Relaxed structures: Cd5Se2Te3

One point defect at a time was put into Cd5Se2Te3: Cd vacancy (site 1 of 5); Te vacancy (site 2 of 3); Cd-on-Te antisite (site 3 of 3). The perfect cell has 30 atoms. Its lattice was held, and the atoms relaxed.

Cd5Se2Te3 (Cm), relaxed in PBE (VASP):
{"group": "Cm", "cell": {"a": 15.132, "b": 4.568, "c": 11.169, "beta": 119.66}, "sites": [["Cd", "2a", 0.0052, 0, 0.0008], ["Cd", "2a", 0.0994, 0.5, 0.3835], ["Cd", "2a", 0.1923, 0, 0.7958], ["Cd", "2a", 0.2923, 0.5, 0.2015], ["Cd", "2a", 0.4102, 0, 0.6178], ["Se", "2a", 0.0019, 0, 0.7567], ["Se", "2a", 0.0964, 0.5, 0.1405], ["Te", "2a", 0.201, 0, 0.5461], ["Te", "2a", 0.3003, 0.5, 0.9513], ["Te", "2a", 0.401, 0, 0.3559]]}

A neutral Cd vacancy (site 1 of 5) in Cd5Se2Te3 (Cm), 30-atom cell, relaxed in PBE (VASP):
29
Lattice="-7.5662 -6.8514 0.0097 -7.5662 6.8514 0.0097 5.5152 0 -9.7123" pbc="T T T"
Cd -1.944 -2.325 -9.619
Cd -1.944 2.325 -9.619
Se -1.42 -4.62 -8.395
Se -1.42 4.62 -8.395
Se -1.351 0 -8.315
Cd 1.316 0 -7.87
Cd -6.417 -2.307 -7.794
Cd -6.417 2.307 -7.794
Te -5.498 -4.569 -6.272
Te -5.526 0 -6.292
Te -5.498 4.569 -6.272
Cd -2.628 -4.529 -6.049
Cd -2.628 4.529 -6.049
Cd -2.667 0 -5.946
Te -9.603 0 -4.412
Te -2.022 -2.288 -4.349
Te -2.022 2.288 -4.349
Cd -6.778 -4.643 -3.676
Cd -6.819 0 -3.708
Cd -6.778 4.643 -3.676
Se -6.206 -2.285 -2.355
Se -6.206 2.285 -2.355
Se -13.813 0 -2.272
Cd -11.186 0 -2.004
Cd -3.555 -2.184 -1.883
Cd -3.555 2.184 -1.883
Te -10.314 -2.276 -0.47
Te -10.314 2.276 -0.47
Te -2.499 0 -0.431

A neutral Te vacancy (site 2 of 3) in Cd5Se2Te3 (Cm), 30-atom cell, relaxed in PBE (VASP):
29
Lattice="-7.5662 -6.8514 0.0097 -7.5662 6.8514 0.0097 5.5152 0 -9.7123" pbc="T T T"
Cd -2.001 -2.366 -9.673
Cd -2.001 2.366 -9.673
Se -1.299 -4.615 -8.35
Se -1.336 0 -8.384
Se -1.299 4.615 -8.35
Cd 1.317 0 -7.699
Cd -6.252 -1.437 -7.585
Cd -6.252 1.437 -7.585
Te -5.609 -4.308 -6.409
Te -5.609 4.308 -6.409
Cd -2.786 -4.539 -6.124
Cd -2.786 4.539 -6.124
Cd -2.128 0 -5.877
Te -9.652 0 -4.521
Te -2.058 -2.354 -4.381
Te -2.058 2.354 -4.381
Cd -6.774 -4.583 -3.828
Cd -6.774 4.583 -3.828
Cd -7.12 0 -3.318
Se -6.206 -2.306 -2.363
Se 1.387 0 -2.441
Se -6.206 2.306 -2.363
Cd -11.057 0 -2.012
Cd -3.537 -2.307 -1.892
Cd -3.537 2.307 -1.892
Te -2.751 0 -0.457
Te -10.346 -2.239 -0.395
Te -10.346 2.239 -0.395
Cd -15.05 0 -0.011

A neutral Cd-on-Te antisite (site 3 of 3) in Cd5Se2Te3 (Cm), 30-atom cell, relaxed in PBE (VASP):
30
Lattice="-7.5662 -6.8514 0.0097 -7.5662 6.8514 0.0097 5.5152 0 -9.7123" pbc="T T T"
Cd 3.078 0 -9.655
Cd -9.272 0 -9.411
Se -1.376 0 -8.472
Se -1.263 -4.459 -8.271
Se -1.263 4.459 -8.271
Cd -6.161 -2.319 -7.869
Cd -6.161 2.319 -7.869
Cd 1.032 0 -7.362
Te -5.496 0 -6.343
Te -5.475 -4.535 -6.198
Te -5.475 4.535 -6.198
Cd -2.637 0 -6.085
Cd -2.607 -4.563 -5.95
Cd -2.607 4.563 -5.95
Te -2.012 -2.225 -4.427
Te -9.656 0 -4.364
Te -2.012 2.225 -4.427
Cd -6.894 0 -3.801
Cd -6.822 -4.612 -3.639
Cd -6.822 4.612 -3.639
Se -6.297 -2.269 -2.413
Se -6.297 2.269 -2.413
Cd -3.727 -1.481 -2.216
Se -13.749 0 -2.225
Cd -3.727 1.481 -2.216
Cd -11.047 0 -1.83
Te -10.392 -2.587 -0.66
Te -10.392 2.587 -0.66
Cd -7.621 -2.326 -0.056
Cd -7.621 2.326 -0.056
